Relaxed structures: Au2CuInSn4

In Au2CuInSn4 at 0.5 GPa, every Cu atom was replaced by Pd or Ag. Each began in the structure of Au2CuInSn4, and the atoms and the lattice relaxed at 0.5 GPa within its symmetry.

Au2CuInSn4 (Pmn21), at 0.5 GPa, relaxed in r2SCAN (VASP):
{"group": "Pmn2_1", "cell": {"a": 4.453, "b": 10.833, "c": 7.758}, "sites": [["Au", "2a", 0, 0.1272, 0.9706], ["Au", "2a", 0, 0.8716, 0.9844], ["Cu", "2a", 0, 0.6233, 0.0123], ["In", "2a", 0, 0.3763, 0.0309], ["Sn", "2a", 0, 0.2621, 0.3758], ["Sn", "2a", 0, 0.4738, 0.6709], ["Sn", "2a", 0, 0.759, 0.311], ["Sn", "2a", 0, 0.9912, 0.6441]]}

Au2CuInSn4 (Pmn21), at 0.5 GPa, relaxed in PBE (CP2K):
{"group": "Pmn2_1", "cell": {"a": 4.531, "b": 10.943, "c": 7.886}, "sites": [["Au", "2a", 0, 0.1303, 0.9906], ["Au", "2a", 0, 0.8746, 0.9894], ["Cu", "2a", 0, 0.6294, 0.002], ["In", "2a", 0, 0.3821, 0.0219], ["Sn", "2a", 0, 0.2543, 0.3616], ["Sn", "2a", 0, 0.4719, 0.6642], ["Sn", "2a", 0, 0.7598, 0.3135], ["Sn", "2a", 0, 0.9941, 0.6567]]}

Au2PdInSn4 (Pmn21), at 0.5 GPa, relaxed in r2SCAN (VASP):
{"group": "Pmn2_1", "cell": {"a": 4.346, "b": 11.02, "c": 7.9}, "sites": [["Au", "2a", 0, 0.1239, 0.9506], ["Au", "2a", 0, 0.8747, 0.9812], ["In", "2a", 0, 0.3624, 0.0364], ["Pd", "2a", 0, 0.6097, 0.0189], ["Sn", "2a", 0, 0.2672, 0.3799], ["Sn", "2a", 0, 0.4869, 0.6966], ["Sn", "2a", 0, 0.758, 0.2955], ["Sn", "2a", 0, 0.9855, 0.6409]]}

Au2PdInSn4 (Pmn21), at 0.5 GPa, relaxed in PBEsol (VASP):
{"group": "Pmn2_1", "cell": {"a": 4.312, "b": 10.92, "c": 7.843}, "sites": [["Au", "2a", 0, 0.1246, 0.9583], ["Au", "2a", 0, 0.8753, 0.9823], ["In", "2a", 0, 0.3646, 0.0334], ["Pd", "2a", 0, 0.6119, 0.0147], ["Sn", "2a", 0, 0.2647, 0.3748], ["Sn", "2a", 0, 0.4859, 0.6941], ["Sn", "2a", 0, 0.758, 0.2966], ["Sn", "2a", 0, 0.9862, 0.6456]]}

Au2PdInSn4 (Pmn21), at 0.5 GPa, relaxed in PBE (CP2K):
{"group": "Pmn2_1", "cell": {"a": 4.431, "b": 11.146, "c": 8.023}, "sites": [["Au", "2a", 0, 0.125, 0.9593], ["Au", "2a", 0, 0.8762, 0.9826], ["In", "2a", 0, 0.3649, 0.0338], ["Pd", "2a", 0, 0.6125, 0.0141], ["Sn", "2a", 0, 0.2633, 0.3751], ["Sn", "2a", 0, 0.4855, 0.693], ["Sn", "2a", 0, 0.759, 0.2965], ["Sn", "2a", 0, 0.9861, 0.6457]]}

Au2AgInSn4 (Pmn21), at 0.5 GPa, relaxed in r2SCAN (VASP):
{"group": "Pmn2_1", "cell": {"a": 4.514, "b": 11.195, "c": 7.693}, "sites": [["Ag", "2a", 0, 0.6283, 0.9886], ["Au", "2a", 0, 0.13, 0.9976], ["Au", "2a", 0, 0.8803, 0.9974], ["In", "2a", 0, 0.3762, 0.0172], ["Sn", "2a", 0, 0.2338, 0.3523], ["Sn", "2a", 0, 0.482, 0.6631], ["Sn", "2a", 0, 0.7665, 0.322], ["Sn", "2a", 0, 0.9961, 0.6619]]}

Au2AgInSn4 (Pmn21), at 0.5 GPa, relaxed in PBEsol (VASP):
{"group": "Pmn2_1", "cell": {"a": 4.486, "b": 11.051, "c": 7.651}, "sites": [["Ag", "2a", 0, 0.6281, 0.9845], ["Au", "2a", 0, 0.1299, 0.9975], ["Au", "2a", 0, 0.8804, 0.9983], ["In", "2a", 0, 0.3765, 0.0201], ["Sn", "2a", 0, 0.2337, 0.3525], ["Sn", "2a", 0, 0.4789, 0.6632], ["Sn", "2a", 0, 0.7637, 0.3213], ["Sn", "2a", 0, 0.996, 0.6626]]}

Au2AgInSn4 (Pmn21), at 0.5 GPa, relaxed in PBE (CP2K):
{"group": "Pmn2_1", "cell": {"a": 4.586, "b": 11.29, "c": 7.864}, "sites": [["Ag", "2a", 0, 0.6293, 0.9857], ["Au", "2a", 0, 0.1303, 0.997], ["Au", "2a", 0, 0.8816, 0.9979], ["In", "2a", 0, 0.3764, 0.0201], ["Sn", "2a", 0, 0.2325, 0.3519], ["Sn", "2a", 0, 0.4792, 0.6648], ["Sn", "2a", 0, 0.7657, 0.3197], ["Sn", "2a", 0, 0.9955, 0.6628]]}
